Relaxed structures: VTaNbC3

The amount of Hf in VTaNbC3 was varied, by putting it in place of one V atom (site 1 of 2) in cells of 36 and 24 atoms. In each cell the atoms and the lattice relaxed.

VTaNbC3 (P3m1), relaxed in r2SCAN+SOC:
{"group": "P3m1", "cell": {"a": 3.102, "c": 15.055}, "sites": [["C", "1a", 0, 0, 0.2522], ["C", "1a", 0, 0, 0.753], ["C", "1b", "1/3", "2/3", 0.0794], ["C", "1b", "1/3", "2/3", 0.5808], ["C", "1c", "2/3", "1/3", 0.4269], ["C", "1c", "2/3", "1/3", 0.908], ["Nb", "1b", "1/3", "2/3", 0.341], ["Nb", "1c", "2/3", "1/3", 0.6672], ["Ta", "1a", 0, 0, 0.9921], ["Ta", "1c", "2/3", "1/3", 0.1665], ["V", "1a", 0, 0, 0.5024], ["V", "1b", "1/3", "2/3", 0.8304]]}

VTaNbC3 (P3m1), relaxed in HSEsol:
{"group": "P3m1", "cell": {"a": 3.069, "c": 14.879}, "sites": [["C", "1a", 0, 0, 0.2533], ["C", "1a", 0, 0, 0.7531], ["C", "1b", "1/3", "2/3", 0.079], ["C", "1b", "1/3", "2/3", 0.5804], ["C", "1c", "2/3", "1/3", 0.4284], ["C", "1c", "2/3", "1/3", 0.906], ["Nb", "1b", "1/3", "2/3", 0.3419], ["Nb", "1c", "2/3", "1/3", 0.6671], ["Ta", "1a", 0, 0, 0.9913], ["Ta", "1c", "2/3", "1/3", 0.1668], ["V", "1a", 0, 0, 0.5027], ["V", "1b", "1/3", "2/3", 0.83]]}

VTaNbC3 (P3m1), relaxed in HSE06:
{"group": "P3m1", "cell": {"a": 3.085, "c": 14.957}, "sites": [["C", "1a", 0, 0, 0.2532], ["C", "1a", 0, 0, 0.7529], ["C", "1b", "1/3", "2/3", 0.0791], ["C", "1b", "1/3", "2/3", 0.5806], ["C", "1c", "2/3", "1/3", 0.4281], ["C", "1c", "2/3", "1/3", 0.9064], ["Nb", "1b", "1/3", "2/3", 0.3419], ["Nb", "1c", "2/3", "1/3", 0.6672], ["Ta", "1a", 0, 0, 0.9913], ["Ta", "1c", "2/3", "1/3", 0.1668], ["V", "1a", 0, 0, 0.5025], ["V", "1b", "1/3", "2/3", 0.83]]}

Hf substituting for V (site 1 of 2) in VTaNbC3 (P3m1), 16.7% Hf, relaxed in r2SCAN:
{"group": "P31m", "cell": {"a": 5.403, "c": 15.178}, "sites": [["C", "1a", 0, 0, 0.084], ["C", "1a", 0, 0, 0.5761], ["C", "2b", "1/3", "2/3", 0.0821], ["C", "2b", "1/3", "2/3", 0.5781], ["C", "3c", 0, 0.3329, 0.4256], ["C", "3c", 0, 0.3408, 0.9127], ["C", "3c", 0, 0.6576, 0.7483], ["C", "3c", 0, 0.6669, 0.2533], ["Hf", "1a", 0, 0, 0.8303], ["Nb", "1a", 0, 0, 0.3401], ["Nb", "2b", "1/3", "2/3", 0.3417], ["Nb", "3c", 0, 0.334, 0.6624], ["Ta", "3c", 0, 0.3354, 0.1682], ["Ta", "3c", 0, 0.6651, 0.9968], ["V", "2b", "1/3", "2/3", 0.8304], ["V", "3c", 0, 0.6678, 0.5009]]}

Hf substituting for V (site 1 of 2) in VTaNbC3 (P3m1), 16.7% Hf, relaxed in PBEsol:
{"group": "P31m", "cell": {"a": 5.369, "c": 15.075}, "sites": [["C", "1a", 0, 0, 0.0838], ["C", "1a", 0, 0, 0.5758], ["C", "2b", "1/3", "2/3", 0.0821], ["C", "2b", "1/3", "2/3", 0.5776], ["C", "3c", 0, 0.333, 0.4264], ["C", "3c", 0, 0.3419, 0.9117], ["C", "3c", 0, 0.6567, 0.7483], ["C", "3c", 0, 0.667, 0.254], ["Hf", "1a", 0, 0, 0.8299], ["Nb", "1a", 0, 0, 0.3408], ["Nb", "2b", "1/3", "2/3", 0.3416], ["Nb", "3c", 0, 0.3333, 0.6622], ["Ta", "3c", 0, 0.3346, 0.1685], ["Ta", "3c", 0, 0.6662, 0.9966], ["V", "2b", "1/3", "2/3", 0.8303], ["V", "3c", 0, 0.6667, 0.5012]]}

Hf substituting for V (site 1 of 2) in VTaNbC3 (P3m1), 16.7% Hf, relaxed in r2SCAN+SOC:
{"group": "P31m", "cell": {"a": 5.402, "c": 15.177}, "sites": [["C", "1a", 0, 0, 0.0839], ["C", "1a", 0, 0, 0.5762], ["C", "2b", "1/3", "2/3", 0.0821], ["C", "2b", "1/3", "2/3", 0.5781], ["C", "3c", 0, 0.3329, 0.4256], ["C", "3c", 0, 0.3408, 0.9128], ["C", "3c", 0, 0.6577, 0.7484], ["C", "3c", 0, 0.6669, 0.2532], ["Hf", "1a", 0, 0, 0.8304], ["Nb", "1a", 0, 0, 0.34], ["Nb", "2b", "1/3", "2/3", 0.3416], ["Nb", "3c", 0, 0.3339, 0.6625], ["Ta", "3c", 0, 0.3353, 0.1681], ["Ta", "3c", 0, 0.6652, 0.9968], ["V", "2b", "1/3", "2/3", 0.8303], ["V", "3c", 0, 0.668, 0.5009]]}

Hf substituting for V (site 1 of 2) in VTaNbC3 (P3m1), 16.7% Hf, relaxed in HSEsol:
{"group": "P31m", "cell": {"a": 5.346, "c": 15.009}, "sites": [["C", "1a", 0, 0, 0.0842], ["C", "1a", 0, 0, 0.5753], ["C", "2b", "1/3", "2/3", 0.082], ["C", "2b", "1/3", "2/3", 0.5775], ["C", "3c", 0, 0.3326, 0.4269], ["C", "3c", 0, 0.3421, 0.9114], ["C", "3c", 0, 0.6565, 0.7479], ["C", "3c", 0, 0.6671, 0.2545], ["Hf", "1a", 0, 0, 0.8297], ["Nb", "1a", 0, 0, 0.3411], ["Nb", "2b", "1/3", "2/3", 0.3427], ["Nb", "3c", 0, 0.3336, 0.6619], ["Ta", "3c", 0, 0.3361, 0.1685], ["Ta", "3c", 0, 0.6656, 0.9964], ["V", "2b", "1/3", "2/3", 0.8301], ["V", "3c", 0, 0.6669, 0.501]]}

Hf substituting for V (site 1 of 2) in VTaNbC3 (P3m1), 16.7% Hf, relaxed in HSE06:
{"group": "P31m", "cell": {"a": 5.374, "c": 15.088}, "sites": [["C", "1a", 0, 0, 0.4245], ["C", "1a", 0, 0, 0.9157], ["C", "2b", "1/3", "2/3", 0.4223], ["C", "2b", "1/3", "2/3", 0.9179], ["C", "3c", 0, 0.3331, 0.7456], ["C", "3c", 0, 0.3431, 0.2523], ["C", "3c", 0, 0.6582, 0.0882], ["C", "3c", 0, 0.6675, 0.5734], ["Hf", "1a", 0, 0, 0.1702], ["Nb", "1a", 0, 0, 0.6594], ["Nb", "2b", "1/3", "2/3", 0.6571], ["Nb", "3c", 0, 0.6662, 0.338], ["Ta", "3c", 0, 0.3347, 0.0035], ["Ta", "3c", 0, 0.6636, 0.8315], ["V", "2b", "1/3", "2/3", 0.1701], ["V", "3c", 0, 0.3322, 0.4992]]}

Hf substituting for V (site 1 of 2) in VTaNbC3 (P3m1), 25% Hf, relaxed in r2SCAN:
24
Lattice="1.5653 -2.7111 0 -3.1305 0 0 0 0 -30.3658" pbc="T T T"
Ta 0 0 -30.201
C 0 -1.807 -28.953
V -1.565 -0.904 -27.796
C 0 0 -26.63
Nb 0 -1.807 -25.35
C -1.565 -0.904 -24.065
V 0 0 -22.873
C 0 -1.807 -21.759
Nb -1.565 -0.904 -20.49
C 0 0 -19.145
Ta 0 -1.807 -17.839
C -1.565 -0.904 -16.573
Ta 0 0 -15.281
C 0 -1.807 -13.985
Hf -1.565 -0.904 -12.606
C 0 0 -11.232
Nb 0 -1.807 -9.912
C -1.565 -0.904 -8.629
V 0 0 -7.517
C 0 -1.807 -6.333
Nb -1.565 -0.904 -5.054
C 0 0 -3.734
Ta 0 -1.807 -2.464
C -1.565 -0.904 -1.151

Hf substituting for V (site 1 of 2) in VTaNbC3 (P3m1), 25% Hf, relaxed in PBEsol:
24
Lattice="1.5552 -2.6937 0 -3.1105 0 0 0 0 -30.1729" pbc="T T T"
Ta 0 0 -30.008
C 0 -1.796 -28.752
V -1.555 -0.898 -27.616
C 0 0 -26.464
Nb 0 -1.796 -25.188
C -1.555 -0.898 -23.906
V 0 0 -22.738
C 0 -1.796 -21.635
Nb -1.555 -0.898 -20.363
C 0 0 -19.038
Ta 0 -1.796 -17.738
C -1.555 -0.898 -16.471
Ta 0 0 -15.182
C 0 -1.796 -13.894
Hf -1.555 -0.898 -12.521
C 0 0 -11.15
Nb 0 -1.796 -9.844
C -1.555 -0.898 -8.564
V 0 0 -7.46
C 0 -1.796 -6.301
Nb -1.555 -0.898 -5.023
C 0 0 -3.718
Ta 0 -1.796 -2.447
C -1.555 -0.898 -1.141

Hf substituting for V (site 1 of 2) in VTaNbC3 (P3m1), 25% Hf, relaxed in r2SCAN+SOC:
24
Lattice="1.5648 -2.7103 0 -3.1296 0 0 0 0 -30.3626" pbc="T T T"
Ta 0 0 -30.199
C 0 -1.807 -28.952
V -1.565 -0.903 -27.794
C 0 0 -26.628
Nb 0 -1.807 -25.348
C -1.565 -0.903 -24.061
V 0 0 -22.87
C 0 -1.807 -21.756
Nb -1.565 -0.903 -20.485
C 0 0 -19.141
Ta 0 -1.807 -17.836
C -1.565 -0.903 -16.57
Ta 0 0 -15.278
C 0 -1.807 -13.983
Hf -1.565 -0.903 -12.606
C 0 0 -11.233
Nb 0 -1.807 -9.913
C -1.565 -0.903 -8.629
V 0 0 -7.517
C 0 -1.807 -6.333
Nb -1.565 -0.903 -5.054
C 0 0 -3.733
Ta 0 -1.807 -2.464
C -1.565 -0.903 -1.151

Hf substituting for V (site 1 of 2) in VTaNbC3 (P3m1), 25% Hf, relaxed in HSEsol:
24
Lattice="1.5501 -2.6849 0 -3.1002 0 0 0 0 -29.9952" pbc="T T T"
Ta 0 0 -29.806
C 0 -1.79 -28.568
V -1.55 -0.895 -27.451
C 0 0 -26.302
Nb 0 -1.79 -25.043
C -1.55 -0.895 -23.774
V 0 0 -22.606
C 0 -1.79 -21.527
Nb -1.55 -0.895 -20.275
C 0 0 -18.944
Ta 0 -1.79 -17.637
C -1.55 -0.895 -16.388
Ta 0 0 -15.108
C 0 -1.79 -13.815
Hf -1.55 -0.895 -12.448
C 0 0 -11.076
Nb 0 -1.79 -9.77
C -1.55 -0.895 -8.496
V 0 0 -7.422
C 0 -1.79 -6.26
Nb -1.55 -0.895 -4.982
C 0 0 -3.692
Ta 0 -1.79 -2.429
C -1.55 -0.895 -1.121

Hf substituting for V (site 1 of 2) in VTaNbC3 (P3m1), 25% Hf, relaxed in HSE06:
24
Lattice="1.5582 -2.6989 0 -3.1165 0 0 0 0 -30.153" pbc="T T T"
Ta 0 0 -29.964
C 0 -1.799 -28.724
V -1.558 -0.9 -27.597
C 0 0 -26.437
Nb 0 -1.799 -25.175
C -1.558 -0.9 -23.901
V 0 0 -22.721
C 0 -1.799 -21.635
Nb -1.558 -0.9 -20.38
C 0 0 -19.041
Ta 0 -1.799 -17.728
C -1.558 -0.9 -16.474
Ta 0 0 -15.188
C 0 -1.799 -13.889
Hf -1.558 -0.9 -12.513
C 0 0 -11.135
Nb 0 -1.799 -9.822
C -1.558 -0.9 -8.545
V 0 0 -7.463
C 0 -1.799 -6.289
Nb -1.558 -0.9 -5.008
C 0 0 -3.711
Ta 0 -1.799 -2.444
C -1.558 -0.9 -1.129
